Relaxed structures: CuAuSn

Superlattices of CuAuSn and CuPdSn were built with (001) interfaces. Each has n planes of Au and then n of Pd, and n was varied. Each stands free: its atoms and lattice relaxed, so the two kinds of layer share one in-plane lattice. The two pure crystals are given unstrained, in the same structure.

CuAuSn (I4/mmm), relaxed in r2SCAN:
{"group": "I4/mmm", "cell": {"a": 4.12, "c": 12.792}, "sites": [["Au", "4e", 0, 0, 0.1309], ["Cu", "4c", 0, 0.5, 0], ["Sn", "4e", 0, 0, 0.3456]]}

Cu2PdAuSn2 (I4mm), 1 + 1 superlattice, relaxed in r2SCAN:
{"group": "I4mm", "cell": {"a": 3.978, "c": 13.126}, "sites": [["Au", "2a", 0, 0, 0.8703], ["Cu", "4b", 0, 0.5, 0.002], ["Pd", "2a", 0, 0, 0.1324], ["Sn", "2a", 0, 0, 0.3366], ["Sn", "2a", 0, 0, 0.6567]]}

Cu2PdAuSn2 (I4mm), 1 + 1 superlattice, relaxed in PBEsol:
{"group": "I4mm", "cell": {"a": 3.941, "c": 13.131}, "sites": [["Au", "2a", 0, 0, 0.8712], ["Cu", "4b", 0, 0.5, 0.002], ["Pd", "2a", 0, 0, 0.1317], ["Sn", "2a", 0, 0, 0.3349], ["Sn", "2a", 0, 0, 0.6581]]}

Cu2PdAuSn2 (P4/nmm), 2 + 2 superlattice, relaxed in PBEsol:
{"group": "P4/nmm", "origin": 2, "cell": {"a": 3.938, "c": 13.15}, "sites": [["Au", "2c", 0.25, 0.25, 0.1223], ["Cu", "4f", 0.25, 0.75, 0.2542], ["Pd", "2c", 0.25, 0.25, 0.3823], ["Sn", "2c", 0.25, 0.25, 0.5866], ["Sn", "2c", 0.25, 0.25, 0.9114]]}

CuPdSn (I4/mmm), relaxed in r2SCAN:
{"group": "I4/mmm", "cell": {"a": 3.85, "c": 13.45}, "sites": [["Cu", "4c", 0, 0.5, 0], ["Pd", "4e", 0, 0, 0.131], ["Sn", "4e", 0, 0, 0.3348]]}

CuPdSn (I4/mmm), relaxed in PBEsol:
{"group": "I4/mmm", "cell": {"a": 3.816, "c": 13.449}, "sites": [["Cu", "4c", 0, 0.5, 0], ["Pd", "4e", 0, 0, 0.1302], ["Sn", "4e", 0, 0, 0.3333]]}
